MnCuV2O7 (C2)

MnCuV2O7 was modelled from MnFeV2O7 (C2; itself made from Mn2V2O7 by substitution) by replacing Fe by Cu.

Method
Structure relaxed by PBE in a DFT program. Relaxed separately: the machine-learned potential SevenNet-l3i5.

Computing times, on virtual CPUs of a shared Intel Xeon (Granite Rapids) server
Method | k-points | One run
PBE | 7×7×7 | 1.8 min on 8 CPUs
HSE06 | 4×4×4 | 7.8 min on 4 CPUs
SevenNet-l3i5 | n/a | under 1 s on 1 CPU
One run is the wall time to compute the 11-atom cell from scratch, at fixed geometry with those k-points, plus any analysis of its bands, orbitals and charges, which differs between methods.

An atom moved by 0.8 Å as the cell relaxed, so its bonds may not be those that it was built with. The cell's proportions changed by 23% as it relaxed. A machine-learned potential finds that this structure, once disturbed, distorts and gains at least 6 meV per atom. The formation energy's elemental references include antiferromagnetic fcc Mn. Bulk MnCuV2O7 was computed with parallel spins. At its relaxed geometry under PBE, the lower of two antiparallel starts ends within 15 meV per magnetic atom, so the true order is left open.

Structure
The crystal is monoclinic (C2). Its primitive cell in fractional coordinates:
a, b, c = 5.481, 5.481, 5.023 Å; α, β, γ = 103.07°, 103.07°, 96.54°
O 0.5806 0.4194 0.5
O 0.4715 0.8254 0.2588
O 0.1746 0.5285 0.7412
O 0.878 0.5794 0.1684
O 0.4206 0.122 0.8316
O 0.8911 0.9053 0.7298
O 0.0947 0.1089 0.2702
V 0.3112 0.286 0.5925
V 0.714 0.6888 0.4075
Mn 0.1674 0.8326 0
Cu 0.7964 0.2036 0

Properties
Property | PBE | SevenNet-l3i5
Band gap (eV) | 0.15 | n/a
Formation energy (eV/atom) | −1.929 | n/a
Spin moment per atom (μB) | 0.36 | n/a
Volume per atom (Å³) | 12.82 | 13.18

The PBE gap is so narrow that the bands may be crossed or inverted.

Stability
At 0 K, SevenNet-l3i5 finds it unstable, with imaginary vibration in a supercell of 22 atoms (down to 89i cm⁻¹).